Relaxed structures: CsRu2As2

One point defect at a time was put into CsRu2As2: Ru-on-As antisite; Ru interstitial; O interstitial. The perfect cell has 25 atoms. Its lattice was held, and the atoms relaxed.

CsRu2As2 (I4/mmm), relaxed in r2SCAN:
{"group": "I4/mmm", "cell": {"a": 4.064, "c": 14.75}, "sites": [["As", "4e", 0, 0, 0.3388], ["Cs", "2a", 0, 0, 0], ["Ru", "4d", 0, 0.5, 0.25]]}

CsRu2As2 (I4/mmm), relaxed in r2SCAN+rVV10:
{"group": "I4/mmm", "cell": {"a": 4.039, "c": 14.561}, "sites": [["As", "4e", 0, 0, 0.3411], ["Cs", "2a", 0, 0, 0], ["Ru", "4d", 0, 0.5, 0.25]]}

A neutral Ru-on-As antisite in CsRu2As2 (I4/mmm), 25-atom cell, relaxed in r2SCAN:
{"group": "I4", "cell": {"a": 9.088, "c": 14.75}, "sites": [["As", "2a", 0, 0, 0.2613], ["As", "8c", 0.0984, 0.2991, 0.4416], ["As", "8c", 0.1031, 0.3073, 0.7592], ["Cs", "2a", 0, 0, 0.6033], ["Cs", "8c", 0.1011, 0.3001, 0.1003], ["Ru", "2a", 0, 0, 0.9267], ["Ru", "4b", 0, 0.5, 0.3508], ["Ru", "8c", 0.1013, 0.7958, 0.8495], ["Ru", "8c", 0.1026, 0.8012, 0.3511]]}

A neutral Ru-on-As antisite in CsRu2As2 (I4/mmm), 25-atom cell, relaxed in PBEsol:
{"group": "I4", "cell": {"a": 8.969, "c": 14.506}, "sites": [["As", "2a", 0, 0, 0.2566], ["As", "8c", 0.0976, 0.299, 0.4445], ["As", "8c", 0.1022, 0.305, 0.7559], ["Cs", "2a", 0, 0, 0.6025], ["Cs", "8c", 0.1013, 0.3016, 0.1002], ["Ru", "2a", 0, 0, 0.9351], ["Ru", "4b", 0, 0.5, 0.3499], ["Ru", "8c", 0.1004, 0.7972, 0.851], ["Ru", "8c", 0.1028, 0.8014, 0.35]]}

A neutral Ru-on-As antisite in CsRu2As2 (I4/mmm), 25-atom cell, relaxed in r2SCAN+rVV10:
{"group": "I4", "cell": {"a": 9.032, "c": 14.561}, "sites": [["As", "2a", 0, 0, 0.2588], ["As", "8c", 0.0981, 0.2991, 0.4434], ["As", "8c", 0.1028, 0.3064, 0.7572], ["Cs", "2a", 0, 0, 0.6029], ["Cs", "8c", 0.1012, 0.3005, 0.1002], ["Ru", "2a", 0, 0, 0.9309], ["Ru", "4b", 0, 0.5, 0.3504], ["Ru", "8c", 0.1009, 0.7964, 0.8501], ["Ru", "8c", 0.1027, 0.8012, 0.3507]]}

A neutral Ru interstitial in CsRu2As2 (I4/mmm), 25-atom cell, relaxed in r2SCAN:
{"group": "I4", "cell": {"a": 9.088, "c": 14.75}, "sites": [["As", "2a", 0, 0, 0.0507], ["As", "2a", 0, 0, 0.7475], ["As", "8c", 0.0895, 0.3009, 0.5701], ["As", "8c", 0.0965, 0.2877, 0.2429], ["Cs", "2a", 0, 0, 0.4468], ["Cs", "8c", 0.1021, 0.3036, 0.9027], ["Ru", "2a", 0, 0, 0.2578], ["Ru", "4b", 0, 0.5, 0.1597], ["Ru", "8c", 0.0973, 0.8023, 0.1451], ["Ru", "8c", 0.1054, 0.8017, 0.6585]]}

A neutral Ru interstitial in CsRu2As2 (I4/mmm), 25-atom cell, relaxed in PBEsol:
{"group": "I4", "cell": {"a": 8.969, "c": 14.506}, "sites": [["As", "2a", 0, 0, 0.0495], ["As", "2a", 0, 0, 0.7496], ["As", "8c", 0.0898, 0.3021, 0.5643], ["As", "8c", 0.0968, 0.2886, 0.2471], ["Cs", "2a", 0, 0, 0.4469], ["Cs", "8c", 0.1022, 0.302, 0.9032], ["Ru", "2a", 0, 0, 0.2623], ["Ru", "4b", 0, 0.5, 0.1594], ["Ru", "8c", 0.0982, 0.8008, 0.1465], ["Ru", "8c", 0.1056, 0.8016, 0.6572]]}

A neutral Ru interstitial in CsRu2As2 (I4/mmm), 25-atom cell, relaxed in r2SCAN+rVV10:
{"group": "I4", "cell": {"a": 9.032, "c": 14.561}, "sites": [["As", "2a", 0, 0, 0.0497], ["As", "2a", 0, 0, 0.7488], ["As", "8c", 0.0897, 0.3016, 0.5669], ["As", "8c", 0.0968, 0.2884, 0.2453], ["Cs", "2a", 0, 0, 0.4467], ["Cs", "8c", 0.1019, 0.3031, 0.903], ["Ru", "2a", 0, 0, 0.2602], ["Ru", "4b", 0, 0.5, 0.1596], ["Ru", "8c", 0.0976, 0.8016, 0.1458], ["Ru", "8c", 0.1055, 0.8016, 0.6578]]}

A neutral O interstitial in CsRu2As2 (I4/mmm), 25-atom cell, relaxed in r2SCAN:
{"group": "I4", "cell": {"a": 9.088, "c": 14.75}, "sites": [["As", "2a", 0, 0, 0.1347], ["As", "2a", 0, 0, 0.4764], ["As", "8c", 0.1014, 0.3031, 0.6426], ["As", "8c", 0.1017, 0.3017, 0.9639], ["Cs", "2a", 0, 0, 0.8025], ["Cs", "8c", 0.098, 0.2961, 0.3048], ["O", "2a", 0, 0, 0.3596], ["Ru", "4b", 0, 0.5, 0.053], ["Ru", "8c", 0.1001, 0.7987, 0.051], ["Ru", "8c", 0.1012, 0.797, 0.5572]]}

A neutral O interstitial in CsRu2As2 (I4/mmm), 25-atom cell, relaxed in PBEsol:
{"group": "I4", "cell": {"a": 8.969, "c": 14.506}, "sites": [["As", "2a", 0, 0, 0.1408], ["As", "2a", 0, 0, 0.4744], ["As", "8c", 0.1016, 0.3039, 0.6468], ["As", "8c", 0.1021, 0.3012, 0.9591], ["Cs", "2a", 0, 0, 0.8029], ["Cs", "8c", 0.099, 0.2975, 0.3048], ["O", "2a", 0, 0, 0.3552], ["Ru", "4b", 0, 0.5, 0.0528], ["Ru", "8c", 0.0992, 0.7991, 0.0511], ["Ru", "8c", 0.102, 0.796, 0.5578]]}

A neutral O interstitial in CsRu2As2 (I4/mmm), 25-atom cell, relaxed in r2SCAN+rVV10:
{"group": "I4", "cell": {"a": 9.032, "c": 14.561}, "sites": [["As", "2a", 0, 0, 0.1378], ["As", "2a", 0, 0, 0.4754], ["As", "8c", 0.1015, 0.3036, 0.645], ["As", "8c", 0.1019, 0.3014, 0.9613], ["Cs", "2a", 0, 0, 0.8028], ["Cs", "8c", 0.0987, 0.2969, 0.3046], ["O", "2a", 0, 0, 0.3574], ["Ru", "4b", 0, 0.5, 0.0529], ["Ru", "8c", 0.0997, 0.7989, 0.0511], ["Ru", "8c", 0.1016, 0.7965, 0.5576]]}
